MgZnGeSi2O8 (Cm)

This crystal was modelled from Zn2GeSi2O8 (C2/m; itself made from Ga4GeO8 by substitution) by replacing 50% of the Zn by Mg in an ordered pattern.

Method
r2SCAN: meta-GGA DFT (VASP), gave the structure
PBEsol: plane-wave DFT (VASP), relaxed for itself
SevenNet-l3i5: machine-learned potential, relaxed for itself

Computing times, on virtual CPUs of a shared Intel Xeon server
Method | k-points | One run
r2SCAN (VASP) | 9×9×9 | not given
r2SCAN (GPAW) | 9×9×9 | 58 min on 8 CPUs
PBEsol (VASP) | 9×9×9 | not given
r2SCAN+D3(BJ) (GPAW) | 9×9×9 | 48 min on 8 CPUs
SevenNet-l3i5 | n/a | 1.5 s on 1 CPU
One run is the wall time to compute the 13-atom cell from scratch, at fixed geometry with those k-points, plus any analysis of its bands, orbitals and charges, which differs between methods.

Properties
Property | r2SCAN | PBEsol | SevenNet-l3i5
Band gap (eV) | 3.12 | 2.37 | n/a
Formation energy (eV/atom) | −2.472 | −2.321 | −2.203
Volume per atom (Å³) | 10.62 | 10.68 | 11.09
Bulk modulus (GPa) | n/a | n/a | 96
Harmonic-mean electron mass (m_e) | 0.397 | 0.382 | n/a

In r2SCAN the gap is direct; the valence edge is mainly O p and Zn d. The force field rigid-ion Morse disagrees on the bulk modulus, giving 140 GPa.

Stability
At 0 K, SevenNet-l3i5 finds no imaginary vibration in a supercell of 26 atoms.

Structure
data_MgZnGeSi2O8
_symmetry_space_group_name_H-M 'Cm'
_symmetry_Int_Tables_number 8
_cell_length_a 12.344
_cell_length_b 2.945
_cell_length_c 9.394
_cell_angle_alpha 90
_cell_angle_beta 126.03
_cell_angle_gamma 90
loop_
_atom_site_label
_atom_site_fract_x
_atom_site_fract_y
_atom_site_fract_z
O1 0.9111 0 0.2927
O2 0.0905 0 0.7132
O3 0.4478 0 0.0922
O4 0.5474 0 0.905
O5 0.631 0 0.4502
O6 0.8361 0 0.8035
O7 0.1621 0 0.1975
O8 0.3725 0 0.5423
Si1 0.4749 0 0.2845
Si2 0.525 0 0.7154
Mg1 0.7615 0 0.3589
Zn1 0.2397 0 0.6433
Ge1 0.0004 0 0.0011